Relaxed structures: V6FeAu

Shear strain was applied to V6FeAu between [110] and [001]. The strain is the decrease of the right angle between them, in hundredths of a radian. Only the atoms relaxed in the strained cells.

V6FeAu (Pm-3), relaxed in SCAN (VASP):
{"group": "Pm-3", "cell": {"a": 4.711}, "sites": [["Au", "1a", 0, 0, 0], ["Fe", "1b", 0.5, 0.5, 0.5], ["V", "6f", 0, 0.5, 0.2577]]}

V6FeAu (Pm-3), +1.2% shear strain between [110] and [001], relaxed in PBEsol (VASP):
{"group": "P-1", "cell": {"a": 4.703, "b": 4.703, "c": 4.703, "alpha": 89.51, "beta": 89.51, "gamma": 90.0}, "sites": [["Au", "1a", 0, 0, 0], ["Fe", "1h", 0.5, 0.5, 0.5], ["V", "2i", 0.0009, 0.5008, 0.7391], ["V", "2i", 0.2609, 0, 0.4992], ["V", "2i", 0.5, 0.7391, 0.0009]]}

V6FeAu (Pm-3), +2.4% shear strain between [110] and [001], relaxed in PBEsol (VASP):
{"group": "P-1", "cell": {"a": 4.703, "b": 4.703, "c": 4.703, "alpha": 89.03, "beta": 89.03, "gamma": 90.0}, "sites": [["Au", "1a", 0, 0, 0], ["Fe", "1h", 0.5, 0.5, 0.5], ["V", "2i", 0.0019, 0.5016, 0.739], ["V", "2i", 0.2609, 0.0001, 0.4983], ["V", "2i", 0.5, 0.739, 0.0019]]}

V6FeAu (Pm-3), +3.6% shear strain between [110] and [001], relaxed in PBEsol (VASP):
{"group": "P-1", "cell": {"a": 4.703, "b": 4.703, "c": 4.704, "alpha": 88.54, "beta": 88.54, "gamma": 89.99}, "sites": [["Au", "1a", 0, 0, 0], ["Fe", "1h", 0.5, 0.5, 0.5], ["V", "2i", 0.0028, 0.5025, 0.739], ["V", "2i", 0.2609, 0.0003, 0.4975], ["V", "2i", 0.4999, 0.739, 0.0028]]}

V6FeAu (Pm-3), +3.6% shear strain between [110] and [001], relaxed in SCAN (VASP):
{"group": "P-1", "cell": {"a": 4.712, "b": 4.712, "c": 4.713, "alpha": 88.54, "beta": 88.54, "gamma": 89.99}, "sites": [["Au", "1a", 0, 0, 0], ["Fe", "1h", 0.5, 0.5, 0.5], ["V", "2i", 0.0029, 0.5023, 0.7407], ["V", "2i", 0.2584, 0.9986, 0.4974], ["V", "2i", 0.4997, 0.2587, 0.9956]]}
